WFeB8 (C2/m)

This crystal was modelled from CrFeB8 (C2/m; itself made from MnB4 by substitution) by replacing Cr by Mo, then replacing Mo by W.

Method
Structure relaxed by PBE in the program GPAW. Relaxed separately: the machine-learned potential PET-OMat-S.

Computing times, on virtual CPUs of a shared server
Method | k-points | One run
PBE (GPAW) | 12×12×5 | 1.8 min on 8 CPUs
r2SCAN (VASP) | 12×12×5 | not given
PET-OMat-S | n/a | under 1 s on 1 CPU
One run is the wall time to compute the 10-atom cell from scratch, at fixed geometry with those k-points, plus any analysis of its bands, orbitals and charges, which differs between methods.

A machine-learned potential finds that this structure, once disturbed, distorts and gains at least 12 meV per atom. The density of states is a broadened average over interpolated bands, and can be 20% or more from the value at the Fermi level itself. The properties listed below are for a state with no moment on Fe.

Structure
{"space_group": "C2/m (No. 12)", "abc_angstrom": [7.387, 3.012, 7.288], "angles": [90, 98.48, 90], "sites": [["B", "4i", 0.0701, 0, 0.2403], ["B", "4i", 0.2722, 0, 0.4352], ["B", "4i", 0.4303, 0, 0.2838], ["B", "4i", 0.2308, 0, 0.0845], ["W", "2b", 0, 0.5, 0], ["Fe", "2c", 0, 0, 0.5]]}

Properties
Method | Formation energy (eV/atom) | Volume per atom (Å³) | Bulk modulus (GPa) | Density of states at E_F (states/eV per atom)
PBE | −0.105 | 8.02 | n/a | 0.11
PET-OMat-S | −0.088 | 7.99 | 264 | n/a

It has no band gap in PBE.

Stability
At 0 K, PET-OMat-S finds it unstable, with imaginary vibration in a supercell of 40 atoms (down to 167i cm⁻¹).